Relaxed structures: SrAg2SnS3Se

In SrAg2SnS3Se, one Sn atom in 4 was replaced by V, In or Bi. All runs used one cell of 32 atoms, in which the atoms and the lattice relaxed.

SrAg2SnS3Se (P1), relaxed in PBE0-1/3:
32
Lattice="-7.9036 6.2298 0.0071 0.3571 -0.3289 -10.1356 -8.592 -3.2326 -5.072" pbc="T T T"
S -15.677 2.381 -12.76
Sr -9.337 -0.798 -12.666
Sn -13.296 2.267 -12.707
S -12.62 -0.019 -12.607
S -6.258 -0.042 -12.607
Se -12.465 3.432 -10.645
Se -6.104 3.408 -10.645
Ag -3.99 2.032 -10.16
Ag -10.351 2.055 -10.16
Ag -6.045 -0.342 -10.134
Ag -7.588 5.865 -10.126
S -8.618 0.41 -9.561
S -2.257 0.387 -9.56
S -11.903 -0.57 -7.695
S -5.542 -0.593 -7.695
Sn -9.522 -0.683 -7.643
Sn -3.161 -0.707 -7.642
Sr -13.467 2.482 -7.595
Sr -7.106 2.458 -7.595
S -8.846 -2.969 -7.543
S -10.389 3.237 -7.535
Se -8.692 0.481 -5.581
Se -2.331 0.458 -5.581
Ag -6.578 -0.896 -5.096
Ag -10.176 2.938 -5.062
Ag -3.814 2.914 -5.062
Ag -8.12 5.311 -5.088
S -12.748 3.69 -4.489
S -6.387 3.666 -4.489
Sn -7.292 2.572 -2.571
S -9.672 2.686 -2.624
Sr -3.333 -0.492 -2.53

V substituting for Sn in SrAg2SnS3Se (P1), 1 in 4, spin-polarized, relaxed in r2SCAN:
32
Lattice="-7.7728 6.1114 -0.0494 0.3035 -0.2913 -10.0062 -8.5758 -3.2843 -5.0388" pbc="T T T"
Ag -15.965 2.516 -15.012
V -13.256 2.143 -12.66
S -12.559 0.009 -12.636
S -15.484 2.283 -12.579
Sr -9.341 -0.841 -12.522
S -6.225 -0.092 -12.483
Se -12.533 3.243 -10.648
Se -6.075 3.372 -10.521
Ag -12.331 -0.204 -10.163
Ag -3.988 1.949 -10.067
Ag -10.374 1.961 -10.131
Ag -5.963 -0.339 -10.019
S -8.582 0.349 -9.539
S -2.22 0.349 -9.506
S -11.893 -0.622 -7.689
Sn -9.494 -0.755 -7.605
Sn -3.173 -0.702 -7.563
S -5.571 -0.577 -7.577
Sr -13.345 2.36 -7.569
S -8.805 -3.056 -7.462
Sr -7.008 2.404 -7.508
S -10.248 3.111 -7.535
Se -8.634 0.388 -5.515
Se -2.399 0.507 -5.484
Ag -10.03 2.889 -5.071
Ag -8.103 5.194 -5.047
Ag -6.588 -1.084 -4.936
S -12.611 3.414 -4.45
S -6.322 3.576 -4.544
Sn -7.211 2.498 -2.591
S -9.608 2.628 -2.628
Sr -3.361 -0.592 -2.484

V substituting for Sn in SrAg2SnS3Se (P1), 1 in 4, spin-polarized, relaxed in PBEsol:
32
Lattice="-7.6481 5.9907 -0.064 0.2976 -0.2615 -9.8309 -8.4754 -3.254 -4.9435" pbc="T T T"
Ag -15.699 2.468 -14.722
S -12.405 -0.01 -12.461
V -13.112 2.104 -12.496
Sr -9.23 -0.839 -12.283
S -6.131 -0.13 -12.265
S -15.319 2.234 -12.319
Se -12.385 3.155 -10.475
Se -5.96 3.328 -10.308
Ag -12.187 -0.126 -10.018
Ag -10.211 1.94 -9.965
Ag -3.902 1.896 -9.931
Ag -5.866 -0.324 -9.834
S -8.437 0.341 -9.408
S -2.148 0.344 -9.372
S -11.78 -0.634 -7.581
Sn -9.374 -0.763 -7.477
Sn -3.132 -0.685 -7.426
S -5.537 -0.575 -7.421
Sr -13.162 2.287 -7.431
Sr -6.907 2.356 -7.375
S -10.089 2.998 -7.437
S -8.687 -3.069 -7.296
Se -8.508 0.378 -5.381
Se -2.401 0.556 -5.344
Ag -9.862 2.835 -5.002
Ag -8.017 5.115 -4.935
Ag -6.487 -1.089 -4.825
S -6.228 3.532 -4.512
S -12.4 3.305 -4.425
Sn -7.108 2.438 -2.559
S -9.511 2.557 -2.583
Sr -3.324 -0.609 -2.426

V substituting for Sn in SrAg2SnS3Se (P1), 1 in 4, spin-polarized, relaxed in PBE0-1/3:
32
Lattice="-7.8537 6.1998 0.0403 0.361 -0.374 -10.0868 -8.5467 -3.2554 -5.0572" pbc="T T T"
V -13.239 2.184 -12.678
Sr -9.382 -0.758 -12.591
S -12.517 0.07 -12.633
S -15.423 2.202 -12.611
S -6.256 -0.119 -12.527
Se -12.534 3.267 -10.678
Se -6.031 3.346 -10.581
Ag -12.371 -0.197 -10.158
Ag -3.907 1.969 -10.158
Ag -6.007 -0.472 -10.065
Ag -10.331 2.046 -10.133
Ag -7.475 5.775 -9.963
S -2.202 0.322 -9.508
S -8.573 0.397 -9.515
S -11.848 -0.633 -7.72
Sn -9.47 -0.727 -7.615
Sn -3.141 -0.742 -7.59
S -5.523 -0.615 -7.619
Sr -13.413 2.43 -7.621
S -8.776 -3.006 -7.476
Sr -6.954 2.351 -7.539
S -10.355 3.165 -7.492
Se -8.621 0.403 -5.537
Se -2.337 0.462 -5.544
Ag -10.08 2.837 -5.044
Ag -8.103 5.29 -4.984
Ag -6.534 -1.005 -4.925
S -6.376 3.614 -4.477
S -12.646 3.565 -4.299
S -9.621 2.718 -2.588
Sr -3.316 -0.556 -2.486
Sn -7.244 2.548 -2.532

V substituting for Sn in SrAg2SnS3Se (P1), 1 in 4, spin-polarized, relaxed in HSE06:
32
Lattice="-7.9055 6.2502 0.1032 0.4061 -0.4247 -10.1152 -8.5461 -3.2607 -5.0493" pbc="T T T"
Sr -9.405 -0.747 -12.585
S -12.499 0.054 -12.597
S -15.425 2.145 -12.592
V -13.234 2.173 -12.644
S -6.27 -0.156 -12.505
Se -12.536 3.279 -10.644
Se -5.988 3.332 -10.56
Ag -3.896 1.894 -10.218
Ag -5.947 -0.483 -10.067
Ag -12.385 -0.164 -10.127
Ag -10.362 2.024 -10.085
Ag -7.489 5.789 -9.926
S -2.163 0.315 -9.502
S -8.566 0.418 -9.496
Sn -3.126 -0.765 -7.589
Sn -9.463 -0.736 -7.597
S -5.521 -0.627 -7.63
Sr -13.476 2.486 -7.578
S -8.764 -3.028 -7.457
Sr -6.905 2.309 -7.537
S -10.424 3.172 -7.432
Se -8.607 0.413 -5.513
Se -2.294 0.44 -5.539
Ag -10.082 2.871 -5.004
Ag -8.132 5.272 -5.011
Ag -6.582 -1.041 -4.831
S -6.385 3.654 -4.43
S -12.687 3.63 -4.234
S -3.308 2.588 -2.667
S -9.666 2.766 -2.553
Sr -3.286 -0.576 -2.498
Sn -7.277 2.582 -2.483

In substituting for Sn in SrAg2SnS3Se (P1), 1 in 4, relaxed in r2SCAN:
32
Lattice="-7.8139 6.1428 -0.0959 0.2824 -0.2463 -10.0173 -8.6076 -3.2464 -5.0495" pbc="T T T"
In -13.304 2.248 -12.702
S -15.766 2.399 -12.724
Sr -9.41 -0.823 -12.564
S -12.581 -0.105 -12.574
S -6.294 -0.026 -12.529
Se -12.47 3.413 -10.559
Se -6.14 3.466 -10.561
Ag -12.335 -0.26 -10.116
Ag -5.997 -0.286 -10.074
Ag -10.412 1.973 -10.117
Ag -4.077 2.044 -10.023
S -8.61 0.393 -9.57
S -2.299 0.413 -9.552
S -11.948 -0.569 -7.665
Sn -9.541 -0.696 -7.633
Sn -3.202 -0.665 -7.592
S -5.61 -0.507 -7.623
Sr -13.388 2.455 -7.58
S -10.294 3.18 -7.571
S -8.854 -3.004 -7.52
Sr -7.05 2.492 -7.54
Se -8.711 0.482 -5.549
Se -2.389 0.484 -5.48
Ag -8.09 5.226 -5.161
Ag -6.657 -0.971 -5.056
Ag -10.095 2.974 -5.094
Ag -8.578 -3.218 -5.049
S -12.656 3.616 -4.667
S -6.325 3.626 -4.556
S -9.663 2.646 -2.661
Sn -7.257 2.53 -2.623
Sr -3.384 -0.569 -2.503

In substituting for Sn in SrAg2SnS3Se (P1), 1 in 4, relaxed in PBEsol:
32
Lattice="-7.6995 6.043 -0.1257 0.2675 -0.2049 -9.8564 -8.5035 -3.1956 -4.966" pbc="T T T"
In -13.139 2.237 -12.528
S -15.598 2.386 -12.542
Sr -9.301 -0.787 -12.358
S -12.418 -0.112 -12.396
S -6.216 -0.033 -12.345
Se -12.31 3.397 -10.384
Se -6.062 3.469 -10.374
Ag -12.181 -0.218 -9.964
Ag -10.263 1.969 -9.984
Ag -5.924 -0.231 -9.919
Ag -4.025 2.038 -9.892
S -8.474 0.419 -9.458
S -2.254 0.444 -9.438
Sn -9.424 -0.675 -7.524
S -11.838 -0.554 -7.544
Sn -3.171 -0.637 -7.479
S -5.586 -0.482 -7.495
Sr -13.217 2.415 -7.473
S -10.148 3.102 -7.487
S -8.739 -2.989 -7.413
Sr -6.963 2.461 -7.428
Se -8.603 0.508 -5.432
Se -2.365 0.514 -5.358
Ag -7.979 5.155 -5.106
Ag -8.469 -3.145 -4.973
Ag -6.567 -0.937 -4.986
Ag -9.953 2.96 -5.038
S -12.468 3.568 -4.643
S -6.216 3.594 -4.532
Sn -7.161 2.489 -2.602
S -9.574 2.599 -2.633
Sr -3.343 -0.563 -2.45

In substituting for Sn in SrAg2SnS3Se (P1), 1 in 4, relaxed in HSE06:
32
Lattice="-7.8711 6.1863 -0.057 0.3154 -0.2727 -10.049 -8.6162 -3.2321 -5.0463" pbc="T T T"
In -13.331 2.276 -12.692
S -15.787 2.414 -12.72
Sr -9.407 -0.817 -12.59
S -12.624 -0.078 -12.561
S -6.305 -0.023 -12.537
Se -12.475 3.445 -10.563
Se -6.124 3.47 -10.588
Ag -6.033 -0.348 -10.087
Ag -10.396 2.035 -10.106
Ag -7.575 5.889 -10.106
Ag -4.039 2.084 -10.026
S -8.624 0.421 -9.542
S -2.292 0.42 -9.543
S -11.956 -0.566 -7.66
Sn -9.556 -0.679 -7.621
Sn -3.194 -0.671 -7.602
S -5.593 -0.531 -7.642
Sr -13.43 2.503 -7.568
S -8.886 -2.982 -7.514
Sr -7.068 2.52 -7.549
S -10.358 3.221 -7.542
Se -8.711 0.507 -5.557
Se -2.362 0.479 -5.509
Ag -6.624 -0.907 -5.059
Ag -10.186 2.95 -5.065
Ag -3.777 2.939 -5.06
Ag -8.094 5.291 -5.149
S -12.713 3.682 -4.611
S -6.357 3.659 -4.516
Sn -7.288 2.555 -2.599
S -9.686 2.658 -2.638
Sr -3.388 -0.557 -2.518

Bi substituting for Sn in SrAg2SnS3Se (P1), 1 in 4, relaxed in r2SCAN:
32
Lattice="-7.8237 6.2394 -0.0934 0.352 -0.167 -10.0352 -8.5698 -3.2389 -4.9718" pbc="T T T"
Ag -8.205 -3.346 -14.968
Bi -13.154 2.298 -12.85
Sr -9.345 -0.737 -12.501
S -6.232 0.138 -12.496
Se -12.408 3.576 -10.569
Se -6.047 3.641 -10.528
Ag -5.949 -0.184 -10.076
Ag -10.399 2.068 -10.079
Ag -4.048 2.093 -10.021
S -2.263 0.456 -9.564
S -8.593 0.488 -9.51
S -5.566 -0.474 -7.667
Sn -9.492 -0.625 -7.562
Sn -3.15 -0.601 -7.567
S -10.229 3.329 -7.576
S -7.188 5.803 -7.641
S -11.897 -0.5 -7.53
Sr -13.329 2.614 -7.533
Sr -7.043 2.551 -7.51
S -8.778 -2.928 -7.412
S -3.932 2.948 -7.417
Se -2.257 0.535 -5.471
Se -8.701 0.575 -5.48
Ag -6.635 -0.856 -5.052
Ag -10.009 3.108 -5.09
Ag -8.039 5.319 -5.097
Ag -3.711 2.964 -4.989
S -12.504 4.005 -4.811
S -6.301 3.708 -4.502
Sn -7.259 2.62 -2.571
S -9.668 2.746 -2.625
Sr -3.353 -0.498 -2.494

Bi substituting for Sn in SrAg2SnS3Se (P1), 1 in 4, relaxed in PBEsol:
32
Lattice="-7.7297 6.0991 -0.1185 0.3398 -0.1302 -9.8565 -8.4967 -3.182 -4.8802" pbc="T T T"
Ag -8.162 -3.233 -14.686
Bi -13.088 2.261 -12.697
Sr -9.265 -0.712 -12.269
S -6.163 0.108 -12.294
Se -12.29 3.503 -10.406
Se -5.979 3.632 -10.321
Ag -5.892 -0.156 -9.901
Ag -10.275 2.039 -9.945
Ag -4 2.087 -9.876
Ag -12.164 -0.204 -9.796
S -8.479 0.496 -9.383
S -2.233 0.482 -9.425
S -5.555 -0.443 -7.518
S -10.118 3.214 -7.486
S -7.213 5.685 -7.5
Sn -9.414 -0.612 -7.442
Sn -3.129 -0.567 -7.415
S -11.826 -0.476 -7.385
Sr -13.181 2.542 -7.423
Sr -6.972 2.496 -7.377
S -8.704 -2.921 -7.281
S -3.874 2.895 -7.321
Se -8.601 0.558 -5.344
Se -2.253 0.582 -5.313
Ag -6.565 -0.888 -4.952
Ag -9.868 3.027 -5.03
Ag -7.948 5.239 -4.995
S -12.308 3.905 -4.787
S -6.202 3.647 -4.482
S -9.591 2.678 -2.585
Sn -7.176 2.56 -2.55
Sr -3.326 -0.505 -2.438

Bi substituting for Sn in SrAg2SnS3Se (P1), 1 in 4, relaxed in HSE06:
32
Lattice="-7.8755 6.3059 -0.044 0.3969 -0.1956 -10.0848 -8.5534 -3.221 -4.967" pbc="T T T"
Bi -13.141 2.324 -12.842
Sr -9.314 -0.683 -12.537
S -6.218 0.173 -12.512
Se -12.389 3.613 -10.593
Se -6.006 3.675 -10.558
Ag -5.948 -0.223 -10.105
Ag -10.354 2.152 -10.06
Ag -7.543 6.077 -10.1
Ag -3.988 2.148 -10.029
S -2.218 0.478 -9.568
S -8.603 0.51 -9.488
S -5.511 -0.502 -7.706
Sn -9.487 -0.619 -7.554
Sn -3.109 -0.599 -7.598
S -7.173 5.78 -7.645
Sr -7.073 2.589 -7.522
Sr -13.343 2.705 -7.497
S -10.257 3.405 -7.534
S -8.78 -2.919 -7.423
S -3.976 2.957 -7.409
Se -8.69 0.597 -5.493
Se -2.212 0.559 -5.528
Ag -6.585 -0.768 -5.069
Ag -10.071 3.148 -5.05
Ag -8.01 5.436 -5.085
Ag -3.783 2.861 -4.978
S -12.564 4.091 -4.731
S -6.306 3.779 -4.452
S -3.332 2.689 -2.552
S -9.664 2.788 -2.603
Sr -3.349 -0.491 -2.499
Sn -7.266 2.679 -2.541
